Relaxed structures: LaCoAl

Films of LaCoAl with (100) faces were cut to different thicknesses. Each has the bulk's composition, and bare surfaces. Indices refer to the conventional cell of the ordered crystal (Pbcm). The in-plane lattice was held at the bulk's, and all atoms relaxed.

LaCoAl (Pbcm), relaxed in r2SCAN:
{"group": "Pbcm", "cell": {"a": 5.667, "b": 7.695, "c": 5.436}, "sites": [["Al", "4c", 0.4078, 0.75, 0], ["Co", "4d", 0.3618, 0.0202, 0.75], ["La", "4d", 0.1486, 0.0844, 0.25]]}

LaCoAl (Pbcm), relaxed in PBEsol:
{"group": "Pbcm", "cell": {"a": 5.574, "b": 7.612, "c": 5.398}, "sites": [["Al", "4c", 0.402, 0.75, 0], ["Co", "4d", 0.3605, 0.0236, 0.75], ["La", "4d", 0.1462, 0.0883, 0.25]]}

LaCoAl (Pbcm), relaxed in r2SCAN+rVV10:
{"group": "Pbcm", "cell": {"a": 5.644, "b": 7.663, "c": 5.408}, "sites": [["Al", "4c", 0.4062, 0.75, 0], ["Co", "4d", 0.361, 0.0211, 0.75], ["La", "4d", 0.147, 0.0861, 0.25]]}

The (100) surface of LaCoAl (Pbcm), 5.6 Å film, relaxed in r2SCAN:
12
Lattice="7.6841 0 0 0 5.4313 0 0 0 16.9376" pbc="T T F"
La 4.172 1.358 6.481
La 7.354 4.073 6.481
Co 7.599 1.358 7.957
Co 3.928 4.073 7.957
Al 1.921 0 8.151
Al 1.921 2.716 8.151
Al 5.763 0 8.787
Al 5.763 2.716 8.787
Co 3.757 1.358 8.981
Co 0.086 4.073 8.981
La 0.33 1.358 10.456
La 3.512 4.073 10.456

The (100) surface of LaCoAl (Pbcm), 5.6 Å film, relaxed in PBEsol:
12
Lattice="7.6222 0 0 0 5.399 0 0 0 16.9376" pbc="T T F"
La 4.326 1.35 6.567
La 7.107 4.049 6.567
Co 7.476 1.35 7.903
Co 3.957 4.049 7.903
Al 1.906 0 7.966
Al 1.906 2.699 7.966
Al 5.717 0 8.972
Co 3.665 1.35 9.035
Al 5.717 2.699 8.972
Co 0.146 4.049 9.035
La 0.515 1.35 10.371
La 3.296 4.049 10.371

The (100) surface of LaCoAl (Pbcm), 5.6 Å film, relaxed in r2SCAN+rVV10:
12
Lattice="7.6658 0 0 0 5.4064 0 0 0 16.9376" pbc="T T F"
La 4.199 1.352 6.485
La 7.3 4.055 6.485
Co 7.57 1.352 7.947
Co 3.929 4.055 7.947
Al 1.916 0 8.116
Al 1.916 2.703 8.116
Al 5.749 0 8.821
Al 5.749 2.703 8.821
Co 3.737 1.352 8.99
Co 0.096 4.055 8.99
La 0.366 1.352 10.453
La 3.467 4.055 10.453

The (100) surface of LaCoAl (Pbcm), 11.1 Å film, relaxed in r2SCAN:
24
Lattice="7.6841 0 0 0 5.4313 0 0 0 22.497" pbc="T T F"
La 4.387 1.358 6.467
La 7.139 4.073 6.467
Co 7.53 1.358 7.76
Co 3.996 4.073 7.76
Al 1.921 0 7.886
Al 1.921 2.716 7.886
Al 5.763 0 8.903
Al 5.763 2.716 8.903
Co 3.701 1.358 9.007
Co 0.141 4.073 9.007
La 0.58 1.358 10.383
La 3.262 4.073 10.383
La 4.422 1.358 12.114
La 7.104 4.073 12.114
Co 7.543 1.358 13.49
Co 3.983 4.073 13.49
Al 1.921 0 13.594
Al 1.921 2.716 13.594
Al 5.763 0 14.611
Al 5.763 2.716 14.611
Co 3.688 1.358 14.737
Co 0.154 4.073 14.737
La 0.545 1.358 16.03
La 3.297 4.073 16.03

The (100) surface of LaCoAl (Pbcm), 11.1 Å film, relaxed in PBEsol:
24
Lattice="7.6222 0 0 0 5.399 0 0 0 22.497" pbc="T T F"
La 4.425 1.35 6.569
La 7.008 4.049 6.569
Co 7.426 1.35 7.776
Co 4.007 4.049 7.776
Al 1.906 0 7.875
Al 1.906 2.699 7.875
Al 5.717 0 9.022
Al 5.717 2.699 9.022
Co 3.641 1.35 9.08
Co 0.17 4.049 9.08
La 0.647 1.35 10.405
La 3.165 4.049 10.405
La 4.458 1.35 12.092
La 6.976 4.049 12.092
Co 7.453 1.35 13.416
Co 3.981 4.049 13.416
Al 1.906 0 13.475
Al 1.906 2.699 13.475
Al 5.717 0 14.621
Al 5.717 2.699 14.621
Co 3.615 1.35 14.721
Co 0.196 4.049 14.721
La 0.614 1.35 15.928
La 3.197 4.049 15.928

The (100) surface of LaCoAl (Pbcm), 11.1 Å film, relaxed in r2SCAN+rVV10:
24
Lattice="7.6658 0 0 0 5.4064 0 0 0 22.497" pbc="T T F"
La 4.39 1.352 6.482
La 7.108 4.055 6.482
Co 7.505 1.352 7.767
Co 3.994 4.055 7.767
Al 1.916 0 7.892
Al 1.916 2.703 7.892
Al 5.749 0 8.928
Al 5.749 2.703 8.928
Co 3.687 1.352 9.032
Co 0.146 4.055 9.032
La 0.592 1.352 10.398
La 3.241 4.055 10.398
La 4.425 1.352 12.099
La 7.074 4.055 12.099
Co 7.519 1.352 13.465
Co 3.979 4.055 13.465
Al 1.916 0 13.569
Al 1.916 2.703 13.569
Al 5.749 0 14.605
Al 5.749 2.703 14.605
Co 3.672 1.352 14.73
Co 0.161 4.055 14.73
La 0.557 1.352 16.015
La 3.276 4.055 16.015

The (100) surface of LaCoAl (Pbcm), 16.7 Å film, relaxed in r2SCAN:
36
Lattice="7.6841 0 0 0 5.4313 0 0 0 28.0564" pbc="T T F"
La 4.378 1.358 6.404
La 7.148 4.073 6.404
Co 7.535 1.358 7.71
Co 3.991 4.073 7.71
Al 1.921 0 7.832
Al 1.921 2.716 7.832
Al 5.763 0 8.839
Al 5.763 2.716 8.839
Co 3.708 1.358 8.918
Co 0.134 4.073 8.918
La 0.572 1.358 10.345
La 3.27 4.073 10.345
La 4.515 1.358 12.053
La 7.011 4.073 12.053
Co 7.515 1.358 13.237
Co 4.011 4.073 13.237
Al 1.921 0 13.484
Al 1.921 2.716 13.484
Al 5.763 0 14.572
Al 5.763 2.716 14.572
Co 3.673 1.358 14.819
Co 0.169 4.073 14.819
La 0.673 1.358 16.003
La 3.169 4.073 16.003
La 4.414 1.358 17.712
La 7.112 4.073 17.712
Co 7.55 1.358 19.138
Co 3.976 4.073 19.138
Al 1.921 0 19.217
Al 1.921 2.716 19.217
Al 5.763 0 20.225
Al 5.763 2.716 20.225
Co 3.693 1.358 20.346
Co 0.149 4.073 20.346
La 0.536 1.358 21.652
La 3.306 4.073 21.652

The (100) surface of LaCoAl (Pbcm), 16.7 Å film, relaxed in PBEsol:
36
Lattice="7.6222 0 0 0 5.399 0 0 0 28.0564" pbc="T T F"
La 4.412 1.35 6.562
La 7.021 4.049 6.562
Co 7.434 1.35 7.781
Co 3.999 4.049 7.781
Al 1.906 0 7.886
Al 1.906 2.699 7.886
Al 5.717 0 9.004
Al 5.717 2.699 9.004
Co 3.651 1.35 9.055
Co 0.16 4.049 9.055
La 0.622 1.35 10.419
La 3.189 4.049 10.419
La 4.512 1.35 12.074
La 6.921 4.049 12.074
Co 7.432 1.35 13.251
Co 4.001 4.049 13.251
Al 1.906 0 13.454
Al 1.906 2.699 13.454
Al 5.717 0 14.602
Al 5.717 2.699 14.602
Co 3.621 1.35 14.805
Co 0.19 4.049 14.805
La 0.701 1.35 15.982
La 3.11 4.049 15.982
La 4.433 1.35 17.638
La 7 4.049 17.638
Co 7.462 1.35 19.002
Co 3.972 4.049 19.002
Al 1.906 0 19.052
Al 1.906 2.699 19.052
Al 5.717 0 20.171
Al 5.717 2.699 20.171
Co 3.623 1.35 20.276
Co 0.188 4.049 20.276
La 0.601 1.35 21.494
La 3.21 4.049 21.494

The (100) surface of LaCoAl (Pbcm), 16.7 Å film, relaxed in r2SCAN+rVV10:
36
Lattice="7.6658 0 0 0 5.4064 0 0 0 28.0564" pbc="T T F"
La 4.384 1.352 6.436
La 7.115 4.055 6.436
Co 7.509 1.352 7.731
Co 3.99 4.055 7.731
Al 1.916 0 7.849
Al 1.916 2.703 7.849
Al 5.749 0 8.881
Al 5.749 2.703 8.881
Co 3.692 1.352 8.961
Co 0.141 4.055 8.961
La 0.587 1.352 10.371
La 3.246 4.055 10.371
La 4.511 1.352 12.051
La 6.988 4.055 12.051
Co 7.493 1.352 13.237
Co 4.005 4.055 13.237
Al 1.916 0 13.482
Al 1.916 2.703 13.482
Al 5.749 0 14.574
Al 5.749 2.703 14.574
Co 3.66 1.352 14.819
Co 0.173 4.055 14.819
La 0.678 1.352 16.005
La 3.155 4.055 16.005
La 4.42 1.352 17.685
La 7.079 4.055 17.685
Co 7.525 1.352 19.095
Co 3.974 4.055 19.095
Al 1.916 0 19.176
Al 1.916 2.703 19.176
Al 5.749 0 20.207
Al 5.749 2.703 20.207
Co 3.676 1.352 20.325
Co 0.157 4.055 20.325
La 0.551 1.352 21.62
La 3.282 4.055 21.62
